Relaxed structures: CdMnPI

Biaxial strain was applied to CdMnPI in the (001) plane. Positive strain is tensile. Indices refer to the conventional cell of the ordered crystal (Cm). The atoms and the rest of the lattice relaxed, so that the only stress is the imposed one.

CdMnPI (started in Cm), spin-polarized, relaxed in LDA (CP2K):
{"group": "Pm", "cell": {"a": 6.644, "b": 3.942, "c": 7.897, "beta": 114.53}, "sites": [["Cd", "1a", 0.9481, 0, 0.5976], ["Cd", "1b", 0.4483, 0.5, 0.5976], ["I", "1a", 0.1791, 0, 0.3233], ["I", "1b", 0.6791, 0.5, 0.3233], ["Mn", "1a", 0.0356, 0, 0.9522], ["Mn", "1b", 0.5353, 0.5, 0.9521], ["P", "1a", 0.3372, 0, 0.8768], ["P", "1b", 0.8373, 0.5, 0.877]]}

CdMnPI (Cm), -2% biaxial strain in the (001) plane, spin-polarized, relaxed in PBEsol (GPAW) (doubtful):
{"group": "Pm", "cell": {"a": 6.49, "b": 3.864, "c": 7.952, "beta": 111.94}, "sites": [["Cd", "1a", 0.698, 0, 0.6085], ["Cd", "1b", 0.1979, 0.5, 0.6085], ["I", "1a", 0.1397, 0, 0.3221], ["I", "1b", 0.6397, 0.5, 0.3221], ["Mn", "1a", 0.8998, 0, 0.9644], ["Mn", "1b", 0.3999, 0.5, 0.9644], ["P", "1a", 0.5125, 0, 0.8549], ["P", "1b", 0.0126, 0.5, 0.855]]}

CdMnPI (Cm), -2% biaxial strain in the (001) plane, spin-polarized, relaxed in LDA (CP2K):
{"group": "Cm", "cell": {"a": 6.516, "b": 3.865, "c": 7.788, "beta": 111.26}, "sites": [["Cd", "2a", 0.4362, 0.5, 0.6028], ["I", "2a", 0.1743, 0, 0.3223], ["Mn", "2a", 0.0454, 0, 0.9576], ["P", "2a", 0.3442, 0, 0.8673]]}

CdMnPI (Cm), -1% biaxial strain in the (001) plane, spin-polarized, relaxed in PBEsol (GPAW) (doubtful):
{"group": "Cm", "cell": {"a": 6.559, "b": 3.903, "c": 7.984, "beta": 113.72}, "sites": [["Cd", "2a", 0.3218, 0, 0.3957], ["I", "2a", 0.355, 0.5, 0.6764], ["Mn", "2a", 0.0934, 0, 0.0398], ["P", "2a", 0.4798, 0, 0.1381]]}

CdMnPI (Cm), -1% biaxial strain in the (001) plane, spin-polarized, relaxed in LDA (CP2K):
{"group": "Cm", "cell": {"a": 6.581, "b": 3.904, "c": 7.862, "beta": 113.32}, "sites": [["Cd", "2a", 0.4412, 0.5, 0.6004], ["I", "2a", 0.1766, 0, 0.3227], ["Mn", "2a", 0.0415, 0, 0.9551], ["P", "2a", 0.3407, 0, 0.8718]]}

CdMnPI (Cm), +1% biaxial strain in the (001) plane, spin-polarized, relaxed in PBEsol (GPAW) (doubtful):
{"group": "Cm", "cell": {"a": 6.691, "b": 3.982, "c": 7.915, "beta": 114.31}, "sites": [["Cd", "2a", 0.3485, 0, 0.4027], ["I", "2a", 0.3575, 0.5, 0.6751], ["Mn", "2a", 0.0834, 0, 0.0472], ["P", "2a", 0.4606, 0, 0.1251]]}

CdMnPI (Cm), +1% biaxial strain in the (001) plane, spin-polarized, relaxed in LDA (CP2K):
{"group": "Pm", "cell": {"a": 6.71, "b": 3.983, "c": 7.86, "beta": 114.5}, "sites": [["Cd", "1a", 0.6368, 0, 0.5942], ["Cd", "1b", 0.1363, 0.5, 0.5941], ["I", "1a", 0.1417, 0, 0.3243], ["I", "1b", 0.6416, 0.5, 0.3244], ["Mn", "1a", 0.9213, 0, 0.9487], ["Mn", "1b", 0.4215, 0.5, 0.9486], ["P", "1a", 0.5503, 0, 0.8827], ["P", "1b", 0.0505, 0.5, 0.883]]}

CdMnPI (Cm), +2% biaxial strain in the (001) plane, spin-polarized, relaxed in PBEsol (GPAW) (doubtful):
{"group": "Pm", "cell": {"a": 6.756, "b": 4.022, "c": 7.864, "beta": 114.01}, "sites": [["Cd", "1a", 0.6388, 0, 0.5939], ["Cd", "1b", 0.139, 0.5, 0.594], ["I", "1a", 0.141, 0, 0.326], ["I", "1b", 0.641, 0.5, 0.326], ["Mn", "1a", 0.9211, 0, 0.9496], ["Mn", "1b", 0.421, 0.5, 0.9497], ["P", "1a", 0.5492, 0, 0.8805], ["P", "1b", 0.0491, 0.5, 0.8803]]}

CdMnPI (Cm), +2% biaxial strain in the (001) plane, spin-polarized, relaxed in LDA (CP2K):
{"group": "Cm", "cell": {"a": 6.775, "b": 4.022, "c": 7.795, "beta": 113.78}, "sites": [["Cd", "2a", 0.3775, 0, 0.4095], ["I", "2a", 0.3612, 0.5, 0.6743], ["Mn", "2a", 0.0734, 0, 0.0551], ["P", "2a", 0.4379, 0, 0.111]]}

CdMnPI (Cm), +2% biaxial strain in the (001) plane, other dimensions held, spin-polarized, relaxed in PBEsol (GPAW):
{"group": "Cm", "cell": {"a": 6.758, "b": 4.022, "c": 7.984, "beta": 114.66}, "sites": [["Cd", "2a", 0.3608, 0, 0.4048], ["I", "2a", 0.362, 0.5, 0.6731], ["Mn", "2a", 0.0763, 0, 0.05], ["P", "2a", 0.4509, 0, 0.1221]]}

CdMnPI (Cm), +2% biaxial strain in the (001) plane, other dimensions held, spin-polarized, relaxed in LDA (CP2K):
{"group": "Pm", "cell": {"a": 6.778, "b": 4.022, "c": 7.93, "beta": 115.06}, "sites": [["Cd", "1a", 0.9691, 0, 0.5918], ["Cd", "1b", 0.469, 0.5, 0.5919], ["I", "1a", 0.1916, 0, 0.3263], ["I", "1b", 0.6916, 0.5, 0.3263], ["Mn", "1a", 0.015, 0, 0.9454], ["Mn", "1b", 0.5151, 0.5, 0.9454], ["P", "1a", 0.3243, 0, 0.8865], ["P", "1b", 0.8242, 0.5, 0.8864]]}
